Monoclinic NiPdPt2Co4O8 from first principles

NiPdPt2Co4O8 was built from PdPtCo2O4 (P2/m; itself made from PtCoO2 by substitution) by replacing 50% of the Pd by Ni in an ordered pattern.

We optimised the atoms and lattice with plane-wave PBE in VASP, keeping the symmetry. For comparison we relaxed it with the machine-learned potential MACE-MPA-0.

Computing times, on virtual CPUs of a shared server
Method | k-points | One run
PBE (VASP) | 6×6×6 | 4.4 min on 16 CPUs
HSEsol (VASP) | 3×3×3 | 32 min on 16 CPUs
MACE-MPA-0 | n/a | under 1 s on 1 CPU
One run is the wall time to compute the 16-atom cell from scratch, at fixed geometry with those k-points, plus any analysis of its bands, orbitals and charges, which differs between methods.

The density of states is a broadened average over interpolated bands, and can be 20% or more from the value at the Fermi level itself. The spins were started parallel, and another order may lie lower. A review of the runs doubts the spin moment per atom from HSEsol (VASP), as a missing or small moment may come from starting with too little spin, or none.

The crystal is monoclinic (C2/m). Its primitive cell in fractional coordinates:
a, b, c = 5.681, 5.685, 6.759 Å; α, β, γ = 114.89°, 114.85°, 60.02°
O 0.8869 0.8875 0.6629
O 0.3885 0.8875 0.6629
O 0.1131 0.1125 0.3371
O 0.6115 0.1125 0.3371
O 0.8865 0.3879 0.6609
O 0.3918 0.3914 0.6751
O 0.6082 0.6086 0.3249
O 0.1135 0.6121 0.3391
Co 0 0.5 0.5
Co 0.5 0.5 0.5
Co 0 0 0.5
Co 0.5 0 0.5
Ni 0.5 0.5 0
Pd 0 0.5 0
Pt 0 0 0
Pt 0.5 0 0

At 0 K, MACE-MPA-0 finds no imaginary vibration at the zone centre.

Property | PBE | MACE-MPA-0
Formation energy (eV/atom) | −0.861 | n/a
Spin moment per atom (μB) | 0.04 | n/a
Volume per atom (Å³) | 10.33 | 10.75
Bulk modulus (GPa) | n/a | 174
Density of states within 0.4 eV of E_F (states/eV per atom) | 0.37 | n/a

It has no band gap in PBE. With 8×8×8 k-points in place of 6×6×6, PBE converged to another spin state.